Relaxed structures: AlBNP

One point defect at a time was put into AlBNP: B vacancy; Al vacancy; B-on-P antisite. The perfect cell has 36 atoms. Its lattice was held, and the atoms relaxed.

A neutral B-on-P antisite in AlBNP (P3m1), 36-atom cell, relaxed in PBE+D3(BJ) (Quantum ESPRESSO):
{"group": "R3m", "cell": {"a": 9.487, "c": 19.462}, "sites": [["Al", "3a", 0, 0, 0.0538], ["Al", "3a", 0, 0, 0.3894], ["Al", "3a", 0, 0, 0.7234], ["Al", "18c", 0.0001, 0.333, 0.3889], ["B", "3a", 0, 0, 0.2225], ["B", "9b", 0.1033, 0.2065, 0.2223], ["B", "9b", 0.1098, 0.5549, 0.2219], ["B", "9b", 0.1103, 0.5551, 0.5559], ["N", "9b", 0.2217, 0.1109, 0.3882], ["N", "9b", 0.2219, 0.111, 0.0551], ["N", "9b", 0.2221, 0.111, 0.7233], ["P", "3a", 0, 0, 0.5538], ["P", "3a", 0, 0, 0.8901], ["P", "18c", 0.0021, 0.3304, 0.2222]]}
